Computed properties of Hf2ZrRhAu2Al3 (Amm2)

The starting structure is a calculated one from the Open Quantum Materials Database.

The geometry is from r2SCAN (our DFT code, 500 eV cutoff) under symmetry constraints. Single-point runs followed with the hybrid HSE06 (our DFT code). Values from PBEsol (our DFT code) and the machine-learned potential MACE-MPA-0 follow a separate relaxation.

Computing times, on virtual CPUs of a shared AMD EPYC server
Method | k-points | One run
r2SCAN (our DFT code) | 7×5×5 | 69 s on 1 CPU
r2SCAN (VASP) | 7×5×5 | not given
PBEsol (our DFT code) | 7×5×5 | 48 s on 1 CPU
r2SCAN+SOC (our DFT code) | 7×5×5 | 1.7 min on 2 CPUs
HSE06 (our DFT code) | 7×5×5 | 1.7 min on 6 CPUs
MACE-MPA-0 | n/a | under 1 s on 1 CPU
One run is the wall time to compute the 9-atom cell from scratch, at fixed geometry with those k-points, plus any analysis of its bands, orbitals and charges, which differs between methods.

HSE06 tends to make a metal's bands too wide and its moments too large, so a GGA is often nearer to measurement. The density of states is a broadened average over interpolated bands, and can be 20% or more from the value at the Fermi level itself.

Orthorhombic, Amm2 (No. 38), with a = 4.104 Å, b = 11.670 Å, c = 6.695 Å
Al 2b (1/2, 0, 0.037), 4e (1/2, 0.3808, 0.176)
Zr 2a (0, 0, 0.384)
Rh 2a (0, 0, 0.801)
Hf 4d (0, 0.2048, 0.001)
Au 4e (1/2, 0.1686, 0.295)

Formation energy (eV/atom): r2SCAN gives −0.799, PBEsol gives −0.749, MACE-MPA-0 gives −0.720
Volume per atom (Å³): r2SCAN gives 17.81, PBEsol gives 17.55, MACE-MPA-0 gives 18.12
Bulk modulus (GPa): PBEsol gives 156, MACE-MPA-0 gives 141
Density of states at E_F (states/eV per atom): r2SCAN gives 0.43, HSE06 gives 0.34, PBEsol gives 0.50
Shear modulus (GPa): PBEsol gives 71, MACE-MPA-0 gives 54
Debye temperature from elasticity (K): PBEsol gives 329, MACE-MPA-0 gives 290
Highest phonon at Γ (cm⁻¹): PBEsol gives 361, MACE-MPA-0 gives 317

It has no band gap in r2SCAN. It has none in HSE06 either.

At 0 K, PBEsol finds no imaginary vibration at the zone centre.